Relaxed structures: Co4GeSi3

In Co4GeSi3, one Co atom in 16 (next to 6 Co, 1 Ge and 6 Si) was replaced by Al, Ni or Zn. All runs used one cell of 32 atoms, in which the atoms and the lattice relaxed.

Al substituting for Co (next to 6 Co, 1 Ge and 6 Si) in Co4GeSi3 (R3), 1 in 16, spin-polarized, relaxed in PBEsol (GPAW):
{"group": "R3", "cell": {"a": 12.612, "c": 7.813}, "sites": [["Al", "3a", 0, 0, 0.6546], ["Co", "9b", 0.0472, 0.7, 0.4472], ["Co", "9b", 0.0484, 0.199, 0.4531], ["Co", "9b", 0.1348, 0.0131, 0.1176], ["Co", "9b", 0.1635, 0.3349, 0.9796], ["Co", "9b", 0.1675, 0.4627, 0.445], ["Ge", "3a", 0, 0, 0.3343], ["Ge", "9b", 0.0025, 0.5005, 0.3416], ["Si", "9b", 0.0195, 0.3866, 0.887], ["Si", "9b", 0.023, 0.8798, 0.9029], ["Si", "9b", 0.031, 0.8117, 0.2204], ["Si", "9b", 0.1814, 0.7245, 0.2092]]}

Zn substituting for Co (next to 6 Co, 1 Ge and 6 Si) in Co4GeSi3 (R3), 1 in 16, spin-polarized, relaxed in PBEsol (GPAW):
{"group": "R3", "cell": {"a": 12.6, "c": 7.794}, "sites": [["Co", "9b", 0.0471, 0.7007, 0.4475], ["Co", "9b", 0.0482, 0.2004, 0.4501], ["Co", "9b", 0.1341, 0.0129, 0.1172], ["Co", "9b", 0.1637, 0.4594, 0.4475], ["Co", "9b", 0.1642, 0.3343, 0.9799], ["Ge", "3a", 0, 0, 0.3377], ["Ge", "9b", 0.003, 0.5007, 0.3418], ["Si", "9b", 0.02, 0.3863, 0.886], ["Si", "9b", 0.0225, 0.8804, 0.9008], ["Si", "9b", 0.0311, 0.8117, 0.2201], ["Si", "9b", 0.1833, 0.7248, 0.2111], ["Zn", "3a", 0, 0, 0.6564]]}
